Relaxed structures: TiSnS2Se2

Sheets with different numbers of (100) layers were taken from layered TiSnS2Se2, stacked as in the bulk. Each sheet stands free in vacuum, and its atoms and in-plane lattice relaxed.

A sheet of TiSnS2Se2 (Pm), 1 layer, relaxed in PBE+D3(BJ):
6
Lattice="6.4475 0 0 0 3.5346 0 0 0 16.0173" pbc="T T F"
Se 2.316 0 6.549
Se 5.087 1.767 6.478
Sn 0.051 0 7.95
Ti 3.227 1.767 8.325
S 4.295 0 9.52
S 1.143 1.767 9.494

A sheet of TiSnS2Se2 (Pm), 2 layers, relaxed in PBE+D3(BJ):
12
Lattice="6.4542 0 0 0 3.5297 0 0 0 21.9068" pbc="T T F"
Se 2.316 0 6.522
Se 5.112 1.765 6.469
Sn 0.065 0 7.942
Ti 3.224 1.765 8.286
S 4.292 0 9.481
S 1.152 1.765 9.491
Se 5.169 1.765 12.399
Se 2.358 0 12.458
Sn 0.106 0 13.874
Ti 3.279 1.765 14.214
S 4.339 0 15.424
S 1.196 1.765 15.411

A sheet of TiSnS2Se2 (Pm), 3 layers, relaxed in PBE+D3(BJ):
18
Lattice="6.4549 0 0 0 3.5286 0 0 0 27.7963" pbc="T T F"
Se 2.325 0 6.512
Se 5.12 1.764 6.459
Sn 0.073 0 7.931
Ti 3.233 1.764 8.277
S 4.301 0 9.472
S 1.161 1.764 9.48
Se 2.36 0 12.432
Se 5.19 1.764 12.388
Sn 0.12 0 13.868
Ti 3.276 1.764 14.176
S 4.336 0 15.386
S 1.208 1.764 15.407
Se 5.215 1.764 18.297
Se 2.403 0 18.357
Sn 0.151 0 19.772
Ti 3.325 1.764 20.113
S 4.384 0 21.323
S 1.241 1.764 21.31

A sheet of TiSnS2Se2 (Pm), 4 layers, relaxed in PBE+D3(BJ):
24
Lattice="6.4555 0 0 0 3.5277 0 0 0 33.6857" pbc="T T F"
Se 2.328 0 6.506
Se 5.124 1.764 6.453
Sn 0.077 0 7.926
Ti 3.237 1.764 8.27
S 4.306 0 9.467
S 1.166 1.764 9.475
Se 2.372 0 12.424
Se 5.203 1.764 12.381
Sn 0.132 0 13.86
Ti 3.289 1.764 14.168
S 4.348 0 15.379
S 1.221 1.764 15.399
Se 2.402 0 18.329
Se 5.234 1.764 18.285
Sn 0.162 0 19.765
Ti 3.318 1.764 20.072
S 4.378 0 21.282
S 1.251 1.764 21.305
Se 5.267 1.764 24.191
Se 2.454 0 24.252
Sn 0.202 0 25.668
Ti 3.376 1.764 26.007
S 4.436 0 27.217
S 1.292 1.764 27.205
